Relaxed structures: VRh2Ga

In VRh2Ga, one Rh atom in 16 was replaced by Cu, Ru or Au. All runs used one cell of 32 atoms, in which the atoms and the lattice relaxed.

VRh2Ga (P4/mmm), relaxed in HSE06:
{"group": "P4/mmm", "cell": {"a": 2.792, "c": 6.837}, "sites": [["Ga", "1d", 0.5, 0.5, 0.5], ["Rh", "2g", 0, 0, 0.2539], ["V", "1c", 0.5, 0.5, 0]]}

Cu substituting for Rh in VRh2Ga (P4/mmm), 1 in 16, relaxed in r2SCAN:
{"group": "I4mm", "cell": {"a": 7.902, "c": 13.776}, "sites": [["Cu", "2a", 0, 0, 0.1224], ["Ga", "8d", 0, 0.2489, 0.2502], ["Ga", "8d", 0, 0.2498, 0.7504], ["Rh", "2a", 0, 0, 0.3731], ["Rh", "2a", 0, 0, 0.6302], ["Rh", "2a", 0, 0, 0.8777], ["Rh", "4b", 0, 0.5, 0.1274], ["Rh", "4b", 0, 0.5, 0.3728], ["Rh", "8c", 0.2457, 0.2457, 0.1269], ["Rh", "8c", 0.2493, 0.2493, 0.3725], ["V", "8d", 0, 0.2458, 0.5012], ["V", "8d", 0, 0.2586, 0.9978]]}

Cu substituting for Rh in VRh2Ga (P4/mmm), 1 in 16, relaxed in PBEsol:
{"group": "I4mm", "cell": {"a": 7.85, "c": 13.785}, "sites": [["Cu", "2a", 0, 0, 0.1222], ["Ga", "8d", 0, 0.2488, 0.2504], ["Ga", "8d", 0, 0.2499, 0.7502], ["Rh", "2a", 0, 0, 0.3746], ["Rh", "2a", 0, 0, 0.6285], ["Rh", "2a", 0, 0, 0.8769], ["Rh", "4b", 0, 0.5, 0.1265], ["Rh", "4b", 0, 0.5, 0.3739], ["Rh", "8c", 0.2457, 0.2457, 0.1263], ["Rh", "8c", 0.2492, 0.2492, 0.3733], ["V", "8d", 0, 0.2474, 0.5012], ["V", "8d", 0, 0.2569, 0.9978]]}

Cu substituting for Rh in VRh2Ga (P4/mmm), 1 in 16, relaxed in r2SCAN+SOC:
{"group": "I4mm", "cell": {"a": 7.901, "c": 13.779}, "sites": [["Cu", "2a", 0, 0, 0.1224], ["Ga", "8d", 0, 0.2488, 0.2502], ["Ga", "8d", 0, 0.2497, 0.7504], ["Rh", "2a", 0, 0, 0.3728], ["Rh", "2a", 0, 0, 0.6303], ["Rh", "2a", 0, 0, 0.8778], ["Rh", "4b", 0, 0.5, 0.1275], ["Rh", "4b", 0, 0.5, 0.3726], ["Rh", "8c", 0.2458, 0.2458, 0.127], ["Rh", "8c", 0.2493, 0.2493, 0.3724], ["V", "8d", 0, 0.2458, 0.5012], ["V", "8d", 0, 0.2588, 0.9978]]}

Cu substituting for Rh in VRh2Ga (P4/mmm), 1 in 16, relaxed in HSE06 (doubtful: the cells may differ in a second way, such as a distortion that only some of them made, so their differences needn't come from the stated change):
{"group": "I4mm", "cell": {"a": 7.894, "c": 13.71}, "sites": [["Cu", "2a", 0, 0, 0.1207], ["Ga", "8d", 0, 0.25, 0.7514], ["Ga", "8d", 0, 0.2505, 0.2493], ["Rh", "2a", 0, 0, 0.3684], ["Rh", "2a", 0, 0, 0.6344], ["Rh", "2a", 0, 0, 0.8855], ["Rh", "4b", 0, 0.5, 0.1266], ["Rh", "4b", 0, 0.5, 0.3727], ["Rh", "8c", 0.2467, 0.2467, 0.1256], ["Rh", "8c", 0.2495, 0.2495, 0.3727], ["V", "8d", 0, 0.2353, 0.5009], ["V", "8d", 0, 0.2648, 0.9981]]}

Ru substituting for Rh in VRh2Ga (P4/mmm), 1 in 16, relaxed in r2SCAN (doubtful: the cells may differ in a second way, such as a distortion that only some of them made, so their differences needn't come from the stated change):
{"group": "I4mm", "cell": {"a": 7.998, "c": 13.483}, "sites": [["Ga", "8d", 0, 0.248, 0.2471], ["Ga", "8d", 0, 0.2491, 0.7527], ["Rh", "2a", 0, 0, 0.366], ["Rh", "2a", 0, 0, 0.6336], ["Rh", "2a", 0, 0, 0.883], ["Rh", "4b", 0, 0.5, 0.1286], ["Rh", "4b", 0, 0.5, 0.3712], ["Rh", "8c", 0.2482, 0.2482, 0.6277], ["Rh", "8c", 0.2497, 0.2497, 0.3734], ["Ru", "2a", 0, 0, 0.1097], ["V", "8d", 0, 0.2387, 0.4997], ["V", "8d", 0, 0.2639, 0.0014]]}

Ru substituting for Rh in VRh2Ga (P4/mmm), 1 in 16, relaxed in PBEsol:
{"group": "I4mm", "cell": {"a": 7.911, "c": 13.604}, "sites": [["Ga", "8d", 0, 0.2494, 0.2489], ["Ga", "8d", 0, 0.2502, 0.7508], ["Rh", "2a", 0, 0, 0.3716], ["Rh", "2a", 0, 0, 0.6275], ["Rh", "2a", 0, 0, 0.875], ["Rh", "4b", 0, 0.5, 0.1259], ["Rh", "4b", 0, 0.5, 0.374], ["Rh", "8c", 0.2486, 0.2486, 0.6268], ["Rh", "8c", 0.2499, 0.2499, 0.8741], ["Ru", "2a", 0, 0, 0.1196], ["V", "8d", 0, 0.2466, 0.4995], ["V", "8d", 0, 0.2512, 0.0014]]}

Ru substituting for Rh in VRh2Ga (P4/mmm), 1 in 16, relaxed in r2SCAN+SOC (doubtful: the cells may differ in a second way, such as a distortion that only some of them made, so their differences needn't come from the stated change):
{"group": "I4mm", "cell": {"a": 8.0, "c": 13.481}, "sites": [["Ga", "8d", 0, 0.248, 0.2471], ["Ga", "8d", 0, 0.249, 0.7528], ["Rh", "2a", 0, 0, 0.3657], ["Rh", "2a", 0, 0, 0.6339], ["Rh", "2a", 0, 0, 0.8834], ["Rh", "4b", 0, 0.5, 0.1287], ["Rh", "4b", 0, 0.5, 0.371], ["Rh", "8c", 0.2482, 0.2482, 0.6277], ["Rh", "8c", 0.2496, 0.2496, 0.3734], ["Ru", "2a", 0, 0, 0.1092], ["V", "8d", 0, 0.2382, 0.4997], ["V", "8d", 0, 0.2645, 0.0014]]}

Ru substituting for Rh in VRh2Ga (P4/mmm), 1 in 16, relaxed in HSE06 (doubtful: the cells may differ in a second way, such as a distortion that only some of them made, so their differences needn't come from the stated change):
{"group": "I4mm", "cell": {"a": 7.996, "c": 13.399}, "sites": [["Ga", "8d", 0, 0.2497, 0.2466], ["Ga", "8d", 0, 0.2507, 0.7535], ["Rh", "2a", 0, 0, 0.3614], ["Rh", "2a", 0, 0, 0.6387], ["Rh", "2a", 0, 0, 0.887], ["Rh", "4b", 0, 0.5, 0.1272], ["Rh", "4b", 0, 0.5, 0.372], ["Rh", "8c", 0.2488, 0.2488, 0.627], ["Rh", "8c", 0.2499, 0.2499, 0.8741], ["Ru", "2a", 0, 0, 0.1037], ["V", "8d", 0, 0.2285, 0.4998], ["V", "8d", 0, 0.2681, 0.0016]]}

Au substituting for Rh in VRh2Ga (P4/mmm), 1 in 16, relaxed in r2SCAN:
{"group": "I4mm", "cell": {"a": 7.927, "c": 13.848}, "sites": [["Au", "2a", 0, 0, 0.1201], ["Ga", "8d", 0, 0.2483, 0.7505], ["Ga", "8d", 0, 0.2533, 0.2523], ["Rh", "2a", 0, 0, 0.3727], ["Rh", "2a", 0, 0, 0.6292], ["Rh", "2a", 0, 0, 0.8765], ["Rh", "4b", 0, 0.5, 0.1278], ["Rh", "4b", 0, 0.5, 0.3727], ["Rh", "8c", 0.2491, 0.2491, 0.1274], ["Rh", "8c", 0.2492, 0.2492, 0.3726], ["V", "8d", 0, 0.2449, 0.5012], ["V", "8d", 0, 0.2642, 0.9961]]}

Au substituting for Rh in VRh2Ga (P4/mmm), 1 in 16, relaxed in PBEsol:
{"group": "I4mm", "cell": {"a": 7.874, "c": 13.855}, "sites": [["Au", "2a", 0, 0, 0.1206], ["Ga", "8d", 0, 0.2484, 0.7503], ["Ga", "8d", 0, 0.2534, 0.2525], ["Rh", "2a", 0, 0, 0.3741], ["Rh", "2a", 0, 0, 0.6275], ["Rh", "2a", 0, 0, 0.8764], ["Rh", "4b", 0, 0.5, 0.1267], ["Rh", "4b", 0, 0.5, 0.3739], ["Rh", "8c", 0.2491, 0.2491, 0.1266], ["Rh", "8c", 0.2493, 0.2493, 0.3733], ["V", "8d", 0, 0.2464, 0.5011], ["V", "8d", 0, 0.2621, 0.9962]]}

Au substituting for Rh in VRh2Ga (P4/mmm), 1 in 16, relaxed in r2SCAN+SOC:
{"group": "I4mm", "cell": {"a": 7.923, "c": 13.855}, "sites": [["Au", "2a", 0, 0, 0.1202], ["Ga", "8d", 0, 0.2484, 0.7505], ["Ga", "8d", 0, 0.2532, 0.2523], ["Rh", "2a", 0, 0, 0.3727], ["Rh", "2a", 0, 0, 0.6292], ["Rh", "2a", 0, 0, 0.8762], ["Rh", "4b", 0, 0.5, 0.1278], ["Rh", "4b", 0, 0.5, 0.3727], ["Rh", "8c", 0.249, 0.249, 0.1275], ["Rh", "8c", 0.2492, 0.2492, 0.3725], ["V", "8d", 0, 0.2451, 0.5012], ["V", "8d", 0, 0.2637, 0.9962]]}

Au substituting for Rh in VRh2Ga (P4/mmm), 1 in 16, relaxed in HSE06 (doubtful: the cells may differ in a second way, such as a distortion that only some of them made, so their differences needn't come from the stated change):
{"group": "I4mm", "cell": {"a": 7.9, "c": 13.821}, "sites": [["Au", "2a", 0, 0, 0.1188], ["Ga", "8d", 0, 0.2485, 0.7512], ["Ga", "8d", 0, 0.2541, 0.2518], ["Rh", "2a", 0, 0, 0.3693], ["Rh", "2a", 0, 0, 0.6323], ["Rh", "2a", 0, 0, 0.8805], ["Rh", "4b", 0, 0.5, 0.1273], ["Rh", "4b", 0, 0.5, 0.3724], ["Rh", "8c", 0.2492, 0.2492, 0.1267], ["Rh", "8c", 0.2494, 0.2494, 0.373], ["V", "8d", 0, 0.2379, 0.5011], ["V", "8d", 0, 0.2688, 0.9962]]}
